Relaxed structures: Zr2Sn2S5Se3

In Zr2Sn2S5Se3, every Zr atom was replaced by Ti or Hf. Each began in the structure of Zr2Sn2S5Se3, and the atoms and the lattice relaxed within its symmetry.

Zr2Sn2S5Se3 (Pm), relaxed in r2SCAN+D3(BJ) (VASP):
{"group": "Pm", "cell": {"a": 6.521, "b": 3.708, "c": 12.083, "beta": 91.49}, "sites": [["S", "1a", 0.3309, 0, 0.8781], ["S", "1a", 0.3343, 0, 0.3825], ["S", "1b", 0.1536, 0.5, 0.1141], ["S", "1b", 0.1715, 0.5, 0.6229], ["S", "1b", 0.8219, 0.5, 0.8774], ["Se", "1a", 0.664, 0, 0.1286], ["Se", "1a", 0.6689, 0, 0.6323], ["Se", "1b", 0.8428, 0.5, 0.3691], ["Sn", "1b", 0.4884, 0.5, 0.0014], ["Sn", "1b", 0.5104, 0.5, 0.4965], ["Zr", "1a", 0.0146, 0, 0.5075], ["Zr", "1a", 0.9987, 0, 0.9897]]}

Zr2Sn2S5Se3 (Pm), relaxed in rev-vdW-DF2 (VASP):
{"group": "Pm", "cell": {"a": 6.59, "b": 3.701, "c": 11.9, "beta": 91.81}, "sites": [["S", "1a", 0.3232, 0, 0.3778], ["S", "1a", 0.3259, 0, 0.8751], ["S", "1b", 0.1493, 0.5, 0.117], ["S", "1b", 0.1712, 0.5, 0.6293], ["S", "1b", 0.8198, 0.5, 0.8744], ["Se", "1a", 0.6702, 0, 0.6335], ["Se", "1a", 0.6708, 0, 0.133], ["Se", "1b", 0.8508, 0.5, 0.3656], ["Sn", "1b", 0.484, 0.5, 0.0039], ["Sn", "1b", 0.5171, 0.5, 0.4895], ["Zr", "1a", 0.0197, 0, 0.5137], ["Zr", "1a", 0.9979, 0, 0.9873]]}

Zr2Sn2S5Se3 (Pm), relaxed in LDA (SIESTA):
{"group": "Pm", "cell": {"a": 6.503, "b": 3.66, "c": 11.393, "beta": 92.21}, "sites": [["S", "1a", 0.319, 0, 0.3716], ["S", "1a", 0.3225, 0, 0.8697], ["S", "1b", 0.1497, 0.5, 0.1223], ["S", "1b", 0.1753, 0.5, 0.633], ["S", "1b", 0.819, 0.5, 0.8707], ["Se", "1a", 0.675, 0, 0.1381], ["Se", "1a", 0.6751, 0, 0.6384], ["Se", "1b", 0.8489, 0.5, 0.3616], ["Sn", "1b", 0.4851, 0.5, 0.0035], ["Sn", "1b", 0.5114, 0.5, 0.4909], ["Zr", "1a", 0.0198, 0, 0.5121], ["Zr", "1a", 0.9994, 0, 0.9881]]}

Ti2Sn2S5Se3 (Pm), relaxed in rev-vdW-DF2 (VASP):
{"group": "Pm", "cell": {"a": 6.449, "b": 3.57, "c": 11.635, "beta": 90.25}, "sites": [["S", "1a", 0.3089, 0, 0.3757], ["S", "1a", 0.3132, 0, 0.8717], ["S", "1b", 0.1438, 0.5, 0.1151], ["S", "1b", 0.1557, 0.5, 0.6247], ["S", "1b", 0.8401, 0.5, 0.8786], ["Se", "1a", 0.6835, 0, 0.1335], ["Se", "1a", 0.687, 0, 0.6364], ["Se", "1b", 0.8532, 0.5, 0.3697], ["Sn", "1b", 0.4897, 0.5, 0.9983], ["Sn", "1b", 0.5031, 0.5, 0.4953], ["Ti", "1a", 0.0028, 0, 0.9919], ["Ti", "1a", 0.0189, 0, 0.5092]]}

Ti2Sn2S5Se3 (Pm), relaxed in LDA (SIESTA):
{"group": "Pm", "cell": {"a": 6.389, "b": 3.526, "c": 11.1, "beta": 90.33}, "sites": [["S", "1a", 0.3013, 0, 0.3689], ["S", "1a", 0.3097, 0, 0.8662], ["S", "1b", 0.1457, 0.5, 0.1206], ["S", "1b", 0.1531, 0.5, 0.6297], ["S", "1b", 0.8434, 0.5, 0.8752], ["Se", "1a", 0.6898, 0, 0.6404], ["Se", "1a", 0.6901, 0, 0.139], ["Se", "1b", 0.8509, 0.5, 0.3657], ["Sn", "1b", 0.4921, 0.5, 0.9976], ["Sn", "1b", 0.4977, 0.5, 0.4949], ["Ti", "1a", 0.0069, 0, 0.993], ["Ti", "1a", 0.0192, 0, 0.5087]]}

Hf2Sn2S5Se3 (Pm), relaxed in rev-vdW-DF2 (VASP):
{"group": "Pm", "cell": {"a": 6.547, "b": 3.681, "c": 11.95, "beta": 91.32}, "sites": [["Hf", "1a", 0.0002, 0, 0.9908], ["Hf", "1a", 0.0169, 0, 0.5093], ["S", "1a", 0.3227, 0, 0.3789], ["S", "1a", 0.3241, 0, 0.8747], ["S", "1b", 0.1508, 0.5, 0.1163], ["S", "1b", 0.1659, 0.5, 0.6261], ["S", "1b", 0.8287, 0.5, 0.8759], ["Se", "1a", 0.6705, 0, 0.1315], ["Se", "1a", 0.6737, 0, 0.6345], ["Se", "1b", 0.8471, 0.5, 0.3671], ["Sn", "1b", 0.489, 0.5, 0.0004], ["Sn", "1b", 0.5103, 0.5, 0.4945]]}

Hf2Sn2S5Se3 (Pm), relaxed in LDA (SIESTA):
{"group": "Pm", "cell": {"a": 6.463, "b": 3.634, "c": 11.44, "beta": 91.68}, "sites": [["Hf", "1a", 0.0003, 0, 0.9914], ["Hf", "1a", 0.0191, 0, 0.5087], ["S", "1a", 0.3185, 0, 0.8695], ["S", "1a", 0.3191, 0, 0.3729], ["S", "1b", 0.1497, 0.5, 0.1215], ["S", "1b", 0.1686, 0.5, 0.6304], ["S", "1b", 0.8274, 0.5, 0.8724], ["Se", "1a", 0.6741, 0, 0.1365], ["Se", "1a", 0.6791, 0, 0.6388], ["Se", "1b", 0.8482, 0.5, 0.3631], ["Sn", "1b", 0.4876, 0.5, 0.0003], ["Sn", "1b", 0.5084, 0.5, 0.4945]]}

Ti2Sn2S5Se3 (Pm), held on the lattice of Zr2Sn2S5Se3, relaxed in r2SCAN+D3(BJ) (VASP):
{"group": "Pm", "cell": {"a": 6.525, "b": 3.706, "c": 12.081, "beta": 91.46}, "sites": [["S", "1a", 0.3141, 0, 0.881], ["S", "1a", 0.3247, 0, 0.3881], ["S", "1b", 0.1421, 0.5, 0.1051], ["S", "1b", 0.1601, 0.5, 0.6139], ["S", "1b", 0.8316, 0.5, 0.8857], ["Se", "1a", 0.6765, 0, 0.123], ["Se", "1a", 0.6881, 0, 0.6296], ["Se", "1b", 0.8515, 0.5, 0.3787], ["Sn", "1b", 0.4836, 0.5, 0.0012], ["Sn", "1b", 0.5091, 0.5, 0.5006], ["Ti", "1a", 0.0204, 0, 0.5054], ["Ti", "1a", 0.998, 0, 0.9878]]}

Ti2Sn2S5Se3 (Pm), held on the lattice of Zr2Sn2S5Se3, relaxed in rev-vdW-DF2 (VASP):
{"group": "Pm", "cell": {"a": 6.576, "b": 3.705, "c": 11.926, "beta": 91.82}, "sites": [["S", "1a", 0.3082, 0, 0.8795], ["S", "1a", 0.3123, 0, 0.382], ["S", "1b", 0.1401, 0.5, 0.1091], ["S", "1b", 0.1599, 0.5, 0.6164], ["S", "1b", 0.8308, 0.5, 0.8848], ["Se", "1a", 0.6871, 0, 0.1283], ["Se", "1a", 0.6956, 0, 0.6305], ["Se", "1b", 0.8519, 0.5, 0.3745], ["Sn", "1b", 0.4816, 0.5, 0.005], ["Sn", "1b", 0.509, 0.5, 0.4966], ["Ti", "1a", 0.0243, 0, 0.5064], ["Ti", "1a", 0.9993, 0, 0.987]]}

Ti2Sn2S5Se3 (Pm), held on the lattice of Zr2Sn2S5Se3, relaxed in LDA (SIESTA):
{"group": "Pm", "cell": {"a": 6.498, "b": 3.663, "c": 11.383, "beta": 92.04}, "sites": [["S", "1a", 0.3017, 0, 0.3749], ["S", "1a", 0.3072, 0, 0.8756], ["S", "1b", 0.144, 0.5, 0.1146], ["S", "1b", 0.1552, 0.5, 0.6198], ["S", "1b", 0.834, 0.5, 0.8821], ["Se", "1a", 0.697, 0, 0.6337], ["Se", "1a", 0.6987, 0, 0.1351], ["Se", "1b", 0.8467, 0.5, 0.3691], ["Sn", "1b", 0.4881, 0.5, 0.0052], ["Sn", "1b", 0.501, 0.5, 0.4958], ["Ti", "1a", 0.0052, 0, 0.989], ["Ti", "1a", 0.0214, 0, 0.5051]]}
